Relaxed structures: BiSbSeTe2

One point defect at a time was put into BiSbSeTe2: Sb vacancy; Sb interstitial. The perfect cell has 30 atoms. Its lattice was held, and the atoms relaxed.

BiSbSeTe2 (P-1), relaxed in r2SCAN+D3(BJ) (VASP):
{"group": "P-1", "cell": {"a": 4.244, "b": 7.369, "c": 10.568, "alpha": 76.73, "beta": 90.0, "gamma": 90.0}, "sites": [["Bi", "2i", 0.499, 0.3899, 0.3226], ["Sb", "2i", 0.0012, 0.1068, 0.6761], ["Se", "1f", 0.5, 0, 0.5], ["Se", "1g", 0, 0.5, 0.5], ["Te", "2i", 0.0005, 0.7274, 0.8488], ["Te", "2i", 0.4992, 0.788, 0.1566]]}

BiSbSeTe2 (P-1), relaxed in rev-vdW-DF2 (VASP):
{"group": "P-1", "cell": {"a": 4.273, "b": 7.416, "c": 10.432, "alpha": 76.54, "beta": 90.0, "gamma": 90.0}, "sites": [["Bi", "2i", 0.4998, 0.6084, 0.6811], ["Sb", "2i", 0.0009, 0.8939, 0.3215], ["Se", "1f", 0.5, 0, 0.5], ["Se", "1g", 0, 0.5, 0.5], ["Te", "2i", 0.0001, 0.2754, 0.1433], ["Te", "2i", 0.4992, 0.2098, 0.8509]]}

A neutral Sb vacancy in BiSbSeTe2 (P-1), 30-atom cell, spin-polarized, relaxed in r2SCAN+D3(BJ) (VASP):
29
Lattice="7.3686 -4.2443 0.0117 -2.442 4.2443 10.2818 -7.3686 -8.4886 -0.0117" pbc="T T T"
Te -2.388 -8.513 1.495
Te 4.972 -4.27 1.493
Te -2.358 -4.238 1.502
Te 1.166 -6.406 1.612
Te 1.134 -2.108 1.64
Te -6.288 -6.445 1.76
Bi -3.737 -6.369 3.238
Sb 0.048 -4.196 3.219
Bi 3.685 -2.211 3.183
Bi -3.607 -2.065 3.236
Sb 0.004 -8.559 3.309
Se -4.93 -4.26 5.145
Se 2.465 -4.252 5.127
Se -1.26 -10.428 5.227
Se -1.271 -6.392 5.235
Se -1.279 -2.227 5.214
Se -4.692 -8.467 5.26
Sb -2.441 -8.485 6.841
Sb -2.42 -4.198 6.917
Bi -6.103 -6.353 7.037
Bi 1.196 -6.367 6.992
Bi 1.214 -2.103 6.951
Sb -2.419 0.004 6.958
Te -3.595 -6.399 8.715
Te -0.071 -4.21 8.733
Te -3.613 -2.073 8.67
Te 3.763 -2.096 8.653
Te -7.405 -4.232 8.777
Te -0.078 -0.021 8.766

A neutral Sb vacancy in BiSbSeTe2 (P-1), 30-atom cell, spin-polarized, relaxed in rev-vdW-DF2 (VASP):
29
Lattice="7.4162 -4.2732 0.0164 -2.4509 4.2732 10.1404 -7.4162 -8.5464 -0.0164" pbc="T T T"
Te 4.937 -4.282 1.301
Te -2.398 -8.555 1.389
Te -2.374 -4.28 1.417
Te 1.177 -6.434 1.509
Te 1.135 -2.071 1.544
Te -6.337 -6.519 1.639
Bi 3.714 -2.201 3.126
Bi -3.639 -2.077 3.144
Sb -0.004 -8.616 3.23
Bi -3.762 -6.425 3.173
Sb 0.042 -4.207 3.18
Se -1.253 -10.564 5.111
Se -1.252 -6.399 5.117
Se -4.942 -4.277 5.075
Se 2.517 -4.265 5.075
Se -1.265 -2.228 5.123
Se -4.768 -8.563 5.16
Sb -2.461 -8.57 6.782
Sb -2.424 -4.243 6.849
Bi 1.202 -6.422 6.946
Bi 1.223 -2.113 6.92
Sb -2.417 0.015 6.874
Bi -6.131 -6.401 6.975
Te -3.624 -2.087 8.611
Te 3.794 -2.136 8.632
Te -3.612 -6.424 8.674
Te -0.066 -4.256 8.719
Te -7.424 -4.27 8.755
Te -0.054 -0.006 8.776

A neutral Sb interstitial in BiSbSeTe2 (P-1), 30-atom cell, relaxed in r2SCAN+D3(BJ) (VASP):
31
Lattice="7.3686 -4.2443 0.0117 -2.442 4.2443 10.2818 -7.3686 -8.4886 -0.0117" pbc="T T T"
Sb -0.679 -4.225 0.795
Te -3.371 -4.248 1.39
Te -2.236 -8.476 1.672
Te -6.159 -6.461 1.776
Te 5.146 -4.301 1.753
Te 1.348 -6.316 1.87
Te 1.484 -2.058 1.853
Sb 0.096 -8.504 3.528
Bi -3.643 -6.454 3.459
Bi 3.965 -2.102 3.517
Sb 0.108 0.003 3.536
Sb 0.21 -4.153 3.551
Bi -3.512 -2.108 3.561
Se -1.109 -6.368 5.217
Se -4.859 -4.296 5.233
Se -4.725 -8.49 5.314
Se -8.373 -6.354 5.292
Se -1.077 -2.109 5.343
Se 2.751 -4.229 5.38
Sb -2.357 -4.291 6.93
Bi -6.04 -2.156 7.046
Sb -2.285 -8.425 7.053
Bi 1.319 -2.096 7.143
Sb -2.327 -0.008 7.085
Bi -6.012 -6.382 7.187
Te -0.064 -4.278 8.705
Te -3.506 -2.177 8.749
Te -3.428 -6.344 8.788
Te 3.905 -2.057 8.798
Te -7.28 -4.215 8.873
Te 0.122 -0.018 8.948

A neutral Sb interstitial in BiSbSeTe2 (P-1), 30-atom cell, relaxed in rev-vdW-DF2 (VASP):
31
Lattice="7.4162 -4.2732 0.0164 -2.4509 4.2732 10.1404 -7.4162 -8.5464 -0.0164" pbc="T T T"
Sb -0.631 -4.258 0.774
Te -3.368 -4.262 1.354
Te -2.256 -8.53 1.55
Te 5.173 -4.329 1.65
Te -6.191 -6.5 1.658
Te 1.379 -6.387 1.785
Te 1.498 -2.06 1.762
Sb 0.105 -8.572 3.421
Bi -3.665 -6.516 3.385
Bi 4.002 -2.113 3.433
Bi -3.523 -2.097 3.511
Sb 0.119 0.002 3.459
Sb 0.232 -4.193 3.557
Se -1.118 -6.401 5.118
Se -4.902 -4.329 5.148
Se -4.776 -8.564 5.243
Se -8.437 -6.403 5.228
Se 2.775 -4.233 5.329
Se -1.072 -2.13 5.259
Sb -2.398 -4.337 6.841
Sb -2.285 -8.473 6.962
Bi -6.084 -2.171 6.97
Sb -2.326 0.008 7.01
Bi -6.049 -6.428 7.115
Bi 1.325 -2.111 7.095
Te -0.093 -4.319 8.646
Te -3.455 -6.389 8.737
Te -3.536 -2.205 8.674
Te 3.935 -2.051 8.728
Te -7.329 -4.242 8.82
Te 0.13 -0.011 8.923
